Crystal record: Mg2Hg2S2SeTe (Cm)

This crystal was built from Cd4S2SeTe (Cm; itself made from CdSe by substitution) by replacing Cd by Hg, then replacing 50% of the Hg by Mg in an ordered pattern.

r2SCAN: meta-GGA DFT (our DFT code), gave the structure
HSE06: hybrid DFT (our DFT code), relaxed for itself
PBEsol: plane-wave DFT (our DFT code), relaxed for itself

Computing times, on virtual CPUs of a shared AMD EPYC server
Method | k-points | One run
r2SCAN (our DFT code) | 6×4×6 | 2.1 min on 1 CPU
r2SCAN (VASP) | 6×4×6 | not given
PBEsol (our DFT code) | 6×4×6 | 93 s on 1 CPU
r2SCAN+D4+SOC (our DFT code) | 6×4×6 | 4.4 min on 2 CPUs
HSE06 (our DFT code) | 4×2×4 | 2.5 min on 1 CPU
HISS (our DFT code) | 4×2×4 | 2.8 min on 1 CPU
One run is the wall time to compute the 8-atom cell from scratch, at fixed geometry with those k-points, plus any analysis of its bands, orbitals and charges, which differs between methods. Semilocal runs correct the energies, forces and stresses of HSE06 (our DFT code) and HISS (our DFT code) for a coarse k-mesh, and a single run's time leaves them out.

Spin-orbit coupling is left out of the properties listed below, though the crystal holds Hg and Te. The formation energy's elemental references include the S8 molecule. The HSE06 k-mesh is coarse, which can put its gap about 0.1 eV off.

Method | Band gap (eV) | Formation energy (eV/atom) | Volume per atom (Å³) | Bulk modulus (GPa)
r2SCAN | 0.47 | −0.798 | 27.54 | n/a
HSE06 | 0.91 | −0.791 | 27.53 | n/a
PBEsol | 0.12 | −0.659 | 27.03 | 48

In r2SCAN the gap is nearly direct; the valence edge is mainly Te p. The hybrid HISS in our DFT code disagrees on the band gap, giving 1.26 eV.

At 0 K, r2SCAN finds no imaginary vibration at the zone centre. Its r2SCAN energy of mixing from Hg4S2SeTe and Mg4S2SeTe in the Cm structure is +16 meV/atom.

The crystal is monoclinic (Cm). Its primitive cell in JSON:
{"lattice_angstrom": [[0.0, 4.3087, 0.0], [-3.408, 0.0, 6.4588], [7.8806, -2.1543, 0.0697]], "species": ["S", "S", "Se", "Mg", "Mg", "Hg", "Hg", "Te"], "fractional": [[0.0579, 0.7349, 0.1159], [0.8025, 0.1406, 0.6051], [0.3208, 0.6484, 0.6416], [0.7652, 0.4322, 0.5304], [0.5053, 0.8156, 0.0107], [0.9852, 0.3298, 0.9705], [0.2434, 0.9112, 0.4868], [0.5678, 0.2356, 0.1356]]}